Relaxed structures: Ge2Si7C

In Ge2Si7C, a fraction x of the Ge atoms was replaced by Pb. Every composition used one cell of 20 atoms with 4 of these sites, and the atoms and the lattice relaxed.

Ge2Si7C (Cm), relaxed in r2SCAN (VASP):
{"group": "Cm", "cell": {"a": 6.506, "b": 3.757, "c": 15.506, "beta": 98.04}, "sites": [["C", "2a", 0.2474, 0.5, 0.2427], ["Ge", "2a", 0.0939, 0, 0.2826], ["Ge", "2a", 0.4518, 0.5, 0.8545], ["Si", "2a", 0.0486, 0.5, 0.6455], ["Si", "2a", 0.1465, 0, 0.4393], ["Si", "2a", 0.2061, 0.5, 0.119], ["Si", "2a", 0.3042, 0, 0.9115], ["Si", "2a", 0.3544, 0, 0.0639], ["Si", "2a", 0.3997, 0.5, 0.6987], ["Si", "2a", 0.4974, 0, 0.4922]]}

Ge2Si7C (Cm), relaxed in PBEsol (VASP):
{"group": "Cm", "cell": {"a": 6.492, "b": 3.748, "c": 15.511, "beta": 98.02}, "sites": [["C", "2a", 0.2478, 0.5, 0.2434], ["Ge", "2a", 0.094, 0, 0.282], ["Ge", "2a", 0.4515, 0.5, 0.8543], ["Si", "2a", 0.0485, 0.5, 0.6451], ["Si", "2a", 0.1463, 0, 0.4386], ["Si", "2a", 0.2064, 0.5, 0.1199], ["Si", "2a", 0.304, 0, 0.9119], ["Si", "2a", 0.3544, 0, 0.0642], ["Si", "2a", 0.3997, 0.5, 0.6987], ["Si", "2a", 0.4974, 0, 0.4919]]}

PbGe3Si14C2 (Pm), relaxed in PBEsol (VASP):
{"group": "Pm", "cell": {"a": 6.573, "b": 3.77, "c": 15.737, "beta": 98.08}, "sites": [["C", "1a", 0.2533, 0, 0.7523], ["C", "1b", 0.751, 0.5, 0.7565], ["Ge", "1a", 0.9046, 0, 0.72], ["Ge", "1b", 0.4069, 0.5, 0.7161], ["Ge", "1b", 0.5492, 0.5, 0.1451], ["Pb", "1a", 0.0475, 0, 0.1513], ["Si", "1a", 0.1068, 0, 0.3176], ["Si", "1a", 0.2932, 0, 0.8734], ["Si", "1a", 0.4594, 0, 0.3587], ["Si", "1a", 0.5079, 0, 0.5101], ["Si", "1a", 0.6405, 0, 0.9317], ["Si", "1a", 0.6744, 0, 0.0815], ["Si", "1a", 0.8543, 0, 0.566], ["Si", "1b", 0.0015, 0.5, 0.5137], ["Si", "1b", 0.1449, 0.5, 0.9274], ["Si", "1b", 0.2125, 0.5, 0.0758], ["Si", "1b", 0.3547, 0.5, 0.5606], ["Si", "1b", 0.5996, 0.5, 0.3012], ["Si", "1b", 0.7913, 0.5, 0.8784], ["Si", "1b", 0.9464, 0.5, 0.3626]]}

PbGeSi7C (Pm), relaxed in PBEsol (VASP):
{"group": "Pm", "cell": {"a": 6.653, "b": 3.803, "c": 15.866, "beta": 98.1}, "sites": [["C", "1a", 0.2218, 0, 0.7606], ["C", "1b", 0.7847, 0.5, 0.7605], ["Ge", "1a", 0.9143, 0, 0.7224], ["Ge", "1b", 0.5522, 0.5, 0.1426], ["Pb", "1a", 0.0435, 0, 0.1531], ["Pb", "1b", 0.4022, 0.5, 0.7157], ["Si", "1a", 0.1072, 0, 0.3188], ["Si", "1a", 0.286, 0, 0.8795], ["Si", "1a", 0.4614, 0, 0.3536], ["Si", "1a", 0.5122, 0, 0.5041], ["Si", "1a", 0.639, 0, 0.9293], ["Si", "1a", 0.6755, 0, 0.0791], ["Si", "1a", 0.8551, 0, 0.567], ["Si", "1b", 0.1461, 0.5, 0.9358], ["Si", "1b", 0.2136, 0.5, 0.0823], ["Si", "1b", 0.3477, 0.5, 0.546], ["Si", "1b", 0.6012, 0.5, 0.2971], ["Si", "1b", 0.7988, 0.5, 0.8807], ["Si", "1b", 0.9434, 0.5, 0.361], ["Si", "1b", 0.9939, 0.5, 0.5109]]}

Pb3GeSi14C2 (Pm), relaxed in PBEsol (VASP):
{"group": "Pm", "cell": {"a": 6.702, "b": 3.835, "c": 16.149, "beta": 97.97}, "sites": [["C", "1a", 0.2883, 0, 0.7555], ["C", "1b", 0.7174, 0.5, 0.7606], ["Ge", "1b", 0.4165, 0.5, 0.7196], ["Pb", "1a", 0.0521, 0, 0.1471], ["Pb", "1a", 0.901, 0, 0.7184], ["Pb", "1b", 0.5447, 0.5, 0.1539], ["Si", "1a", 0.1069, 0, 0.3127], ["Si", "1a", 0.2978, 0, 0.8728], ["Si", "1a", 0.4514, 0, 0.3656], ["Si", "1a", 0.4997, 0, 0.5131], ["Si", "1a", 0.6401, 0, 0.9315], ["Si", "1a", 0.6892, 0, 0.0757], ["Si", "1a", 0.8498, 0, 0.5516], ["Si", "1b", 0.0106, 0.5, 0.5101], ["Si", "1b", 0.1377, 0.5, 0.9199], ["Si", "1b", 0.1923, 0.5, 0.0661], ["Si", "1b", 0.357, 0.5, 0.5664], ["Si", "1b", 0.6069, 0.5, 0.3197], ["Si", "1b", 0.7819, 0.5, 0.8774], ["Si", "1b", 0.9588, 0.5, 0.3622]]}

Pb2Si7C (Cm), relaxed in r2SCAN (VASP):
{"group": "Cm", "cell": {"a": 6.783, "b": 3.915, "c": 16.316, "beta": 97.93}, "sites": [["C", "2a", 0.2555, 0, 0.7658], ["Pb", "2a", 0.0489, 0, 0.1486], ["Pb", "2a", 0.4066, 0.5, 0.7189], ["Si", "2a", 0.0018, 0.5, 0.5053], ["Si", "2a", 0.1046, 0, 0.3129], ["Si", "2a", 0.1436, 0.5, 0.9313], ["Si", "2a", 0.1913, 0.5, 0.0752], ["Si", "2a", 0.294, 0, 0.882], ["Si", "2a", 0.3504, 0.5, 0.5512], ["Si", "2a", 0.4532, 0, 0.3588]]}

Pb2Si7C (Cm), relaxed in PBEsol (VASP):
{"group": "Cm", "cell": {"a": 6.745, "b": 3.9, "c": 16.326, "beta": 97.88}, "sites": [["C", "2a", 0.2448, 0.5, 0.2351], ["Pb", "2a", 0.0938, 0, 0.2815], ["Pb", "2a", 0.4503, 0.5, 0.85], ["Si", "2a", 0.0465, 0.5, 0.6403], ["Si", "2a", 0.1494, 0, 0.4484], ["Si", "2a", 0.2063, 0.5, 0.1189], ["Si", "2a", 0.3091, 0, 0.9259], ["Si", "2a", 0.3565, 0, 0.0696], ["Si", "2a", 0.3952, 0.5, 0.6861], ["Si", "2a", 0.4982, 0, 0.4943]]}
